Relaxed structures from a DFT study of a vacancy on In's site in InN (P63mc)

They can include metastable forms, forms that only their symmetry keeps from distorting, and reference structures, such as a clean host or a free molecule. Many lattices were held, and may come from another functional.

A supercell with the defect (35 In and 36 N atoms, charge -3), relaxed in r2SCAN:
71
Lattice="10.6553 0 0 5.3277 9.2278 0 0 0 11.4581" pbc="T T T"
N 3.56 2.053 2.141
N 7.088 2.054 2.141
N 8.865 5.13 2.141
N 12.439 5.13 2.141
N 7.1 8.186 2.141
N 10.652 8.199 2.149
N 14.203 8.187 2.141
N 5.324 5.123 2.168
In 1.788 1.013 2.815
In 5.324 1.026 2.828
In 8.859 1.013 2.816
N 10.652 2.047 2.81
In 3.539 4.093 2.837
In 7.109 4.093 2.837
In 10.652 4.117 2.815
In 5.323 7.185 2.837
In 8.872 7.172 2.828
In 12.431 7.172 2.828
N 1.856 0.984 5.024
N 5.331 1.026 5.006
N 8.807 0.984 5.025
N 3.556 4.105 5.014
N 7.106 4.105 5.014
N 10.659 4.192 5.024
N 5.331 7.179 5.014
N 8.885 7.181 5.006
N 12.433 7.181 5.006
In 10.659 2.054 5.462
In 3.562 2.049 5.728
In 7.1 2.049 5.728
In 5.331 5.13 5.71
In 8.885 5.139 5.728
In 12.433 5.139 5.728
In 7.115 8.203 5.728
In 10.659 8.206 5.714
In 14.202 8.203 5.728
N 10.652 2.047 7.718
N 3.558 2.054 7.884
N 7.09 2.055 7.884
N 5.324 5.123 7.88
N 8.865 5.128 7.884
N 12.439 5.128 7.884
N 7.099 8.187 7.884
N 10.652 8.199 7.89
N 14.205 8.187 7.884
In 5.324 1.028 8.616
In 1.723 1.05 8.596
In 8.925 1.05 8.596
In 10.651 4.041 8.597
In 3.546 4.097 8.586
In 7.102 4.097 8.586
In 5.324 7.177 8.586
In 8.87 7.171 8.616
In 12.432 7.171 8.616
N 1.869 0.976 10.683
N 8.792 0.976 10.682
N 10.659 4.206 10.684
N 5.331 1.045 10.776
N 3.568 4.111 10.755
N 7.094 4.112 10.755
N 5.331 7.165 10.755
N 8.869 7.172 10.776
N 12.449 7.171 10.776
In 3.499 2.039 11.407
In 7.163 2.039 11.407
In 5.331 5.13 11.446
In 8.925 5.089 11.407
In 12.394 5.089 11.407
In 10.659 8.206 11.413
In 7.092 8.262 11.407
In 14.225 8.262 11.407

A supercell with the defect (95 In and 96 N atoms, charge -3), relaxed in r2SCAN:
191
Lattice="14.2071 0 0 7.1036 12.3037 0 0 0 17.1871" pbc="T T T"
N 3.572 2.058 2.154
N 7.103 2.055 2.167
N 10.634 2.056 2.153
N 5.329 5.127 2.168
N 8.878 5.126 2.168
N 12.413 5.138 2.155
N 16 5.139 2.154
N 7.103 8.201 2.168
N 10.65 8.199 2.167
N 14.206 8.2 2.156
N 17.763 8.199 2.167
N 8.881 11.256 2.156
N 12.429 11.278 2.156
N 15.982 11.277 2.156
N 19.53 11.256 2.154
In 1.798 1.013 2.817
In 5.327 1.026 2.843
In 8.878 1.026 2.842
In 12.408 1.012 2.814
In 3.544 4.096 2.847
In 10.662 4.094 2.847
In 14.207 4.125 2.815
In 12.428 7.174 2.842
In 15.984 7.175 2.843
In 7.102 10.262 2.848
In 10.652 10.251 2.842
In 14.205 10.251 2.834
In 17.759 10.251 2.842
N 14.206 2.049 2.894
In 7.103 4.101 2.851
In 5.327 7.176 2.851
In 8.878 7.176 2.851
N 1.867 0.975 5.04
N 5.346 1.024 5.022
N 8.863 1.023 5.021
N 12.343 0.975 5.039
N 3.559 4.105 5.029
N 7.105 4.104 5.029
N 10.651 4.104 5.028
N 14.209 4.204 5.039
N 5.33 7.177 5.029
N 8.879 7.177 5.029
N 12.425 7.192 5.021
N 15.991 7.193 5.021
N 7.104 10.248 5.029
N 10.666 10.24 5.021
N 17.749 10.24 5.022
N 14.207 10.253 5.015
In 14.208 2.05 5.399
In 3.568 2.049 5.718
In 10.641 2.047 5.717
In 7.105 2.051 5.716
In 5.329 5.128 5.716
In 8.881 5.127 5.716
In 12.428 5.14 5.716
In 15.989 5.141 5.716
In 7.105 8.204 5.716
In 10.656 8.203 5.716
In 14.208 8.202 5.705
In 17.759 8.203 5.716
In 8.89 11.269 5.717
In 12.432 11.279 5.705
In 15.983 11.279 5.705
In 19.525 11.269 5.717
N 14.206 2.049 7.724
N 7.103 2.05 7.892
N 3.565 2.056 7.893
N 10.64 2.055 7.892
N 5.332 5.129 7.89
N 8.874 5.129 7.89
N 12.419 5.134 7.891
N 15.994 5.135 7.892
N 7.103 8.196 7.89
N 10.655 8.202 7.892
N 14.206 8.204 7.883
N 17.758 8.202 7.892
N 8.88 11.263 7.892
N 12.432 11.276 7.884
N 15.979 11.276 7.884
N 19.531 11.263 7.892
In 1.745 1.042 8.504
In 12.46 1.042 8.504
In 14.207 4.065 8.504
In 5.325 1.022 8.586
In 8.879 1.022 8.585
In 3.553 4.102 8.579
In 7.103 4.099 8.586
In 10.653 4.101 8.579
In 5.326 7.177 8.586
In 8.88 7.177 8.586
In 12.433 7.176 8.585
In 15.979 7.176 8.585
In 7.102 10.25 8.579
In 10.655 10.254 8.585
In 14.206 10.252 8.584
In 17.756 10.254 8.585
N 1.771 1.03 10.69
N 12.437 1.029 10.69
N 3.556 4.105 10.745
N 10.653 4.104 10.745
N 14.208 4.096 10.689
N 7.104 10.251 10.745
N 5.33 1.024 10.754
N 8.878 1.023 10.754
N 7.105 4.102 10.757
N 5.328 7.179 10.757
N 8.88 7.178 10.757
N 12.433 7.181 10.754
N 15.982 7.181 10.754
N 10.659 10.254 10.754
N 14.207 10.254 10.757
N 17.756 10.254 10.754
In 3.536 2.046 11.432
In 10.673 2.045 11.432
In 14.207 2.052 11.424
In 12.446 5.116 11.432
In 15.97 5.116 11.432
In 8.877 11.298 11.432
In 19.538 11.297 11.432
In 7.104 2.049 11.459
In 5.325 5.126 11.455
In 8.885 5.125 11.454
In 7.105 8.209 11.455
In 10.658 8.205 11.459
In 14.208 8.202 11.46
In 17.757 8.205 11.459
In 12.43 11.28 11.46
In 15.984 11.28 11.46
N 7.103 2.047 13.624
N 3.544 2.052 13.59
N 10.661 2.051 13.589
N 14.205 2.052 13.57
N 5.33 5.128 13.622
N 8.877 5.127 13.622
N 12.432 5.119 13.59
N 15.981 5.12 13.59
N 7.103 8.201 13.622
N 10.657 8.204 13.624
N 14.206 8.2 13.627
N 17.755 8.204 13.624
N 8.873 11.285 13.591
N 12.428 11.279 13.627
N 15.982 11.278 13.627
N 19.538 11.284 13.59
In 5.306 1.034 14.325
In 8.898 1.033 14.325
In 3.54 4.094 14.304
In 7.103 4.098 14.319
In 10.666 4.093 14.304
In 5.325 7.179 14.319
In 8.881 7.178 14.319
In 12.432 7.154 14.326
In 15.98 7.154 14.325
In 7.102 10.267 14.304
In 10.635 10.266 14.326
In 14.205 10.252 14.328
In 17.775 10.266 14.325
In 1.745 1.043 14.373
In 12.457 1.041 14.376
In 14.206 4.07 14.375
N 1.901 0.957 16.447
N 5.349 1.038 16.489
N 8.86 1.036 16.489
N 12.319 0.961 16.452
N 3.568 4.11 16.475
N 7.105 4.11 16.49
N 10.642 4.107 16.475
N 14.21 4.239 16.451
N 5.336 7.175 16.49
N 8.874 7.174 16.49
N 12.413 7.185 16.49
N 16.004 7.187 16.49
N 7.103 10.239 16.475
N 10.653 10.233 16.49
N 17.759 10.231 16.49
N 14.206 10.252 16.498
In 3.514 2.045 17.155
In 10.698 2.042 17.154
In 7.105 2.054 17.174
In 5.324 5.125 17.176
In 8.888 5.124 17.176
In 12.457 5.091 17.156
In 15.96 5.094 17.155
In 7.105 8.212 17.176
In 10.655 8.202 17.174
In 14.207 8.182 17.158
In 17.762 8.202 17.174
In 8.863 11.319 17.157
In 12.415 11.288 17.158
In 15.999 11.287 17.158
In 19.549 11.321 17.155

A supercell with the defect (35 In and 36 N atoms, charge -3), relaxed in HSE06 with r2SCAN's correction to the forces for the k-mesh:
71
Lattice="10.6243 0 0 5.3121 9.2009 0 0 0 11.4247" pbc="T T T"
N 3.548 2.046 2.138
N 7.07 2.047 2.139
N 8.841 5.114 2.138
N 12.401 5.114 2.138
N 7.08 8.164 2.138
N 10.621 8.175 2.142
N 14.162 8.164 2.138
N 5.309 5.108 2.161
In 1.779 1.012 2.812
In 5.308 1.023 2.818
In 8.837 1.012 2.814
N 10.621 2.041 2.782
In 3.528 4.081 2.828
In 7.088 4.081 2.828
In 10.62 4.1 2.813
In 5.308 7.164 2.828
In 8.847 7.151 2.818
In 12.394 7.151 2.818
N 1.846 0.983 5.015
N 5.316 1.022 4.991
N 8.784 0.983 5.016
N 3.547 4.093 4.999
N 7.085 4.093 4.999
N 10.628 4.176 5.016
N 5.316 7.157 4.999
N 8.86 7.161 4.991
N 12.396 7.16 4.991
In 10.628 2.048 5.463
In 3.552 2.043 5.709
In 7.079 2.043 5.71
In 5.316 5.115 5.694
In 8.858 5.124 5.71
In 12.398 5.124 5.71
In 7.095 8.178 5.71
In 10.628 8.182 5.697
In 14.161 8.178 5.71
N 10.621 2.04 7.708
N 3.55 2.05 7.858
N 7.068 2.05 7.858
N 5.309 5.108 7.858
N 8.837 5.114 7.858
N 12.405 5.114 7.858
N 7.078 8.16 7.858
N 10.621 8.175 7.867
N 14.164 8.16 7.858
In 1.724 1.044 8.571
In 5.309 1.026 8.591
In 8.894 1.044 8.569
In 10.621 4.034 8.57
In 3.535 4.085 8.561
In 7.082 4.085 8.561
In 8.845 7.15 8.591
In 12.397 7.15 8.591
In 5.308 7.156 8.561
N 1.883 0.962 10.644
N 8.744 0.961 10.642
N 10.627 4.22 10.642
N 5.316 1.042 10.744
N 3.557 4.099 10.724
N 7.074 4.1 10.724
N 5.316 7.145 10.724
N 8.843 7.152 10.744
N 12.412 7.151 10.744
In 3.49 2.032 11.375
In 7.14 2.033 11.375
In 5.315 5.115 11.411
In 8.899 5.077 11.374
In 12.357 5.076 11.375
In 7.073 8.237 11.374
In 10.628 8.183 11.378
In 14.182 8.236 11.375

A supercell with the defect (35 In and 36 N atoms, charge -3), relaxed in PBEsol with r2SCAN's correction to the forces for the k-mesh:
71
Lattice="10.6145 0 0 5.3072 9.1924 0 0 0 11.4318" pbc="T T T"
N 3.545 2.045 2.129
N 7.061 2.045 2.13
N 8.831 5.109 2.131
N 12.391 5.11 2.13
N 7.072 8.154 2.131
N 10.611 8.167 2.142
N 14.148 8.155 2.13
N 5.303 5.103 2.162
In 1.786 1.005 2.814
In 5.303 1.023 2.821
In 8.82 1.006 2.813
N 10.611 2.038 2.841
In 3.524 4.076 2.831
In 7.082 4.076 2.831
In 10.611 4.106 2.813
In 8.837 7.143 2.822
In 12.383 7.144 2.822
In 5.302 7.157 2.831
N 1.853 0.979 5.013
N 5.311 1.023 4.992
N 8.769 0.979 5.012
N 3.543 4.089 5
N 7.08 4.088 5.001
N 10.619 4.181 5.012
N 5.311 7.153 5.001
N 8.85 7.153 4.992
N 12.386 7.153 4.992
In 10.618 2.047 5.44
In 3.551 2.042 5.718
In 7.072 2.041 5.717
In 5.311 5.111 5.697
In 8.85 5.12 5.717
In 12.387 5.12 5.718
In 7.088 8.17 5.718
In 10.618 8.175 5.698
In 14.148 8.171 5.717
N 10.61 2.04 7.692
N 3.544 2.046 7.868
N 7.063 2.046 7.867
N 5.304 5.104 7.86
N 8.832 5.108 7.867
N 12.39 5.108 7.868
N 7.072 8.157 7.868
N 10.611 8.168 7.867
N 14.15 8.157 7.867
In 1.715 1.048 8.574
In 5.303 1.022 8.596
In 8.89 1.047 8.577
In 10.611 4.025 8.577
In 3.533 4.082 8.568
In 7.074 4.082 8.568
In 5.303 7.149 8.569
In 8.837 7.144 8.596
In 12.383 7.144 8.596
N 1.842 0.985 10.661
N 5.311 1.04 10.749
N 8.782 0.986 10.663
N 3.554 4.095 10.73
N 7.068 4.095 10.73
N 10.619 4.164 10.664
N 5.31 7.139 10.73
N 8.835 7.144 10.749
N 12.4 7.144 10.749
In 3.485 2.029 11.377
In 7.137 2.029 11.378
In 5.311 5.111 11.422
In 8.893 5.068 11.379
In 12.344 5.069 11.378
In 7.065 8.233 11.379
In 10.618 8.174 11.389
In 14.17 8.234 11.378
